Relaxed structures: Ta2Se8ICl

In Ta2Se8ICl, a fraction x of the Ta atoms was replaced by Nb. Every composition used one cell of 12 atoms with 2 of these sites, and the atoms and the lattice relaxed.

Ta2Se8ICl (P1), relaxed in r2SCAN+D3(BJ) (VASP):
12
Lattice="6.5622 0.0074 0.027 -1.5003 7.004 0.2682 -1.7646 -3.3038 6.5582" pbc="T T T"
Cl 0.891 2.787 0.509
Se 0.915 5.423 1.467
Se 5.674 -0.069 2.003
Se 4.19 3.572 2.488
Se 2.399 0.311 2.719
Ta -0.738 5.343 3.56
Ta 2.551 5.331 3.586
Se 0.885 3.345 4.043
Se -0.889 0.105 4.422
Se -2.382 3.818 4.949
Se 2.386 -1.769 5.382
I 2.402 1.052 6.261

TaNbSe8ICl (P1), relaxed in rev-vdW-DF2 (VASP):
12
Lattice="6.3966 0.0184 0.0109 -1.4512 7.0263 0.2185 -1.7422 -3.3734 6.6906" pbc="T T T"
Cl 0.88 2.78 0.492
Se 0.898 5.378 1.438
Se 5.499 -0.009 2.063
Se 4.085 3.566 2.431
Se 2.315 0.328 2.715
Nb -0.706 5.336 3.568
Ta 2.495 5.323 3.592
Se 0.855 3.29 4.089
Se -0.883 0.072 4.544
Se -2.319 3.733 4.97
Se 2.323 -1.782 5.478
I 2.325 1.038 6.359

Nb2Se8ICl (P1), relaxed in rev-vdW-DF2 (VASP):
12
Lattice="6.3859 0.0179 0.0143 -1.4495 7.0277 0.2366 -1.7356 -3.3557 6.6772" pbc="T T T"
Cl 0.872 2.776 0.504
Se 0.889 5.381 1.448
Se 5.504 0.016 2.07
Se 4.086 3.573 2.451
Se 2.325 0.334 2.686
Nb -0.715 5.35 3.58
Nb 2.482 5.334 3.605
Se 0.862 3.302 4.114
Se -0.878 0.084 4.54
Se -2.305 3.74 4.978
Se 2.314 -1.775 5.474
I 2.32 1.052 6.356
